Relaxed structures: CoSi

In CoSi, one Co atom in 16 was replaced by Mo or Cd. All runs used one cell of 32 atoms, in which the atoms and the lattice relaxed.

Mo substituting for Co in CoSi (Pm-3m), 1 in 16, spin-polarized, relaxed in r2SCAN:
{"group": "Fm-3m", "cell": {"a": 11.122}, "sites": [["Co", "4b", 0, 0, 0.5], ["Co", "8c", 0.25, 0.25, 0.25], ["Co", "24d", 0, 0.25, 0.25], ["Co", "24e", 0, 0, 0.2551], ["Mo", "4a", 0, 0, 0], ["Si", "32f", 0.1243, 0.1243, 0.3757], ["Si", "32f", 0.1278, 0.1278, 0.1278]]}

Mo substituting for Co in CoSi (Pm-3m), 1 in 16, spin-polarized, relaxed in PBEsol:
{"group": "Fm-3m", "cell": {"a": 11.091}, "sites": [["Co", "4b", 0, 0, 0.5], ["Co", "8c", 0.25, 0.25, 0.25], ["Co", "24d", 0, 0.25, 0.25], ["Co", "24e", 0, 0, 0.2546], ["Mo", "4a", 0, 0, 0], ["Si", "32f", 0.1246, 0.1246, 0.3754], ["Si", "32f", 0.1285, 0.1285, 0.1285]]}

Mo substituting for Co in CoSi (Pm-3m), 1 in 16, spin-polarized, relaxed in r2SCAN+rVV10:
{"group": "Fm-3m", "cell": {"a": 11.1}, "sites": [["Co", "4b", 0, 0, 0.5], ["Co", "8c", 0.25, 0.25, 0.25], ["Co", "24d", 0, 0.25, 0.25], ["Co", "24e", 0, 0, 0.2551], ["Mo", "4a", 0, 0, 0], ["Si", "32f", 0.1244, 0.1244, 0.3756], ["Si", "32f", 0.1278, 0.1278, 0.1278]]}

Cd substituting for Co in CoSi (Pm-3m), 1 in 16, spin-polarized, relaxed in r2SCAN:
{"group": "Fm-3m", "cell": {"a": 11.196}, "sites": [["Cd", "4a", 0, 0, 0], ["Co", "4b", 0, 0, 0.5], ["Co", "8c", 0.25, 0.25, 0.25], ["Co", "24d", 0, 0.25, 0.25], ["Co", "24e", 0, 0, 0.2519], ["Si", "32f", 0.1233, 0.1233, 0.3767], ["Si", "32f", 0.1325, 0.1325, 0.1325]]}

Cd substituting for Co in CoSi (Pm-3m), 1 in 16, spin-polarized, relaxed in PBEsol:
{"group": "Fm-3m", "cell": {"a": 11.156}, "sites": [["Cd", "4a", 0, 0, 0], ["Co", "4b", 0, 0, 0.5], ["Co", "8c", 0.25, 0.25, 0.25], ["Co", "24d", 0, 0.25, 0.25], ["Co", "24e", 0, 0, 0.2511], ["Si", "32f", 0.1237, 0.1237, 0.3763], ["Si", "32f", 0.1331, 0.1331, 0.1331]]}

Cd substituting for Co in CoSi (Pm-3m), 1 in 16, spin-polarized, relaxed in r2SCAN+rVV10:
{"group": "Fm-3m", "cell": {"a": 11.17}, "sites": [["Cd", "4a", 0, 0, 0], ["Co", "4b", 0, 0, 0.5], ["Co", "8c", 0.25, 0.25, 0.25], ["Co", "24d", 0, 0.25, 0.25], ["Co", "24e", 0, 0, 0.2519], ["Si", "32f", 0.1234, 0.1234, 0.3766], ["Si", "32f", 0.1325, 0.1325, 0.1325]]}
